Crystal record: Cs2KMn2F9 (P63/mmc)

The starting structure is that of Cs3Fe2F9 (P-62c), with Fe replaced by Mn, and the Cs on one of its sites replaced by K.

Method
VASP relaxed the atoms and the lattice in PBE+U, with PBE PAW potentials (F, K_sv, Mn_pv, Cs_sv), a 520 eV cutoff, Gaussian smearing of 0.05 eV, U = 3.9 eV on Mn d and 4×4×2 k-points along the computed cell's own vectors. r2SCAN was run once at that geometry, with no U, from the same starting spins. The spins are collinear and spin–orbit coupling is left out, so no moment has an orbital part. An atom's moment is the part within a sphere round it, so the atoms' moments needn't add up to the cell's. In a test, such moments on V to Ni lay typically 0.2 to 0.4 μB from measured ordered moments. In a test, a search of spin orders like the one below ended with antiparallel spins for three in four known antiferromagnets, and with parallel ones for seven in eight ferromagnets.

Computing times, on virtual CPUs of a shared Intel Xeon server
Method | k-points | Work | Runs | Total CPU time
PBE+U (VASP) | 4×4×2 | 1 cell of 28 atoms, relaxed | 5 | 3.1 h
r2SCAN (VASP) | 4×4×2 | 1 cell of 28 atoms, fixed geometry | 1 | 1.7 h
A total includes any relaxation, mostly from another method's geometry, and further runs for band edges, spin states, other properties or references, whose cells and meshes can differ.

A machine-learned potential finds that the relaxed structure, once disturbed, distorts and gains about 30 meV per atom or more. The PBE+U formation energy is against the pure elements, each relaxed by the same method but with no U on Mn. It includes the fitted corrections of Wang et al. (2021) that the Materials Project uses: −0.462 eV for each F and −1.668 eV for each Mn. In a test on known compounds, such values lay typically 0.05 eV per atom from measured enthalpies, and over 0.18 in one case of ten. It doesn't show whether the crystal is stable against other compounds.

Results
Property | Method and value
Net spin moment of the 28-atom cell | PBE+U gives 16.00 μB, r2SCAN gives 16.00 μB
Formation energy | PBE+U gives −2.883 eV/atom
Volume | PBE+U gives 18.75 Å³ per atom

In PBE+U the state given has parallel spins, and a gap at the computed k-points. Its spins started with sizes of 5 μB on Mn. The crystal was first relaxed from a start with parallel spins, and two other patterns of signs were then tried at that geometry. The first state is the one given. The nearest other had antiparallel spins that cancel, and lay within 1 meV per atom of Mn of it, above or below. So small a difference leaves the true order open. The relaxation kept the symmetry of the atoms and their starting spins. Any distortions of under 0.02 Å were then averaged out. The crystal started in the space group P-62c and ended in P63/mmc.

Structure
The crystal is hexagonal, P63/mmc (No. 194), with a = 6.235 Å, c = 15.592 Å. These and the sites are of the conventional cell, and the computed one has 28 atoms.

Element | Site | Position | Spin moment in PBE+U (μB) | Spin moment in r2SCAN (μB)
F | 6h | 0.2701, 0.1350, 1/4 | −0.03 | 0.00
F | 12k | 0.1564, 0.3129, 0.0991 | 0.00 | 0.04
K | 2c | 1/3, 2/3, 1/4 | 0.00 | 0.00
Mn | 4e | 0, 0, 0.1561 | 3.95 | 3.77
Cs | 4f | 2/3, 1/3, 0.0634 | 0.00 | 0.00